Relaxed structures: AgInTe2

One point defect at a time was put into AgInTe2: Te-on-Ag antisite; Te-on-In antisite. The perfect cell has 28 atoms. Its lattice was held, and the atoms relaxed.

A neutral Te-on-Ag antisite in AgInTe2 (R-3m), 28-atom cell, relaxed in r2SCAN (VASP):
{"group": "R-3", "cell": {"a": 11.258, "c": 20.829}, "sites": [["Ag", "18f", 0.042, 0.8081, 0.6665], ["In", "3b", 0, 0, 0.5], ["In", "18f", 0.058, 0.818, 0.1654], ["Te", "3a", 0, 0, 0], ["Te", "6c", 0, 0, 0.2516], ["Te", "18f", 0.0453, 0.8091, 0.415], ["Te", "18f", 0.0514, 0.8053, 0.9176]]}

A neutral Te-on-Ag antisite in AgInTe2 (R-3m), 28-atom cell, relaxed in PBEsol (VASP):
{"group": "R-3", "cell": {"a": 11.128, "c": 20.41}, "sites": [["Ag", "18f", 0.0422, 0.8069, 0.6661], ["In", "3b", 0, 0, 0.5], ["In", "18f", 0.0586, 0.8197, 0.1652], ["Te", "3a", 0, 0, 0], ["Te", "6c", 0, 0, 0.2549], ["Te", "18f", 0.0442, 0.8087, 0.4123], ["Te", "18f", 0.0536, 0.8036, 0.9193]]}

A neutral Te-on-In antisite in AgInTe2 (R-3m), 28-atom cell, relaxed in r2SCAN (VASP):
{"group": "R-3", "cell": {"a": 11.258, "c": 20.829}, "sites": [["Ag", "3b", 0, 0, 0.5], ["Ag", "18f", 0.0493, 0.8117, 0.1665], ["In", "18f", 0.0458, 0.8099, 0.6662], ["Te", "3a", 0, 0, 0], ["Te", "6c", 0, 0, 0.2489], ["Te", "18f", 0.0481, 0.8088, 0.4185], ["Te", "18f", 0.0489, 0.8074, 0.914]]}

A neutral Te-on-In antisite in AgInTe2 (R-3m), 28-atom cell, relaxed in PBEsol (VASP):
{"group": "R-3", "cell": {"a": 11.128, "c": 20.41}, "sites": [["Ag", "3b", 0, 0, 0.5], ["Ag", "18f", 0.0492, 0.812, 0.1663], ["In", "18f", 0.0464, 0.8099, 0.6659], ["Te", "3a", 0, 0, 0], ["Te", "6c", 0, 0, 0.2464], ["Te", "18f", 0.0482, 0.8088, 0.4217], ["Te", "18f", 0.0495, 0.8079, 0.9111]]}
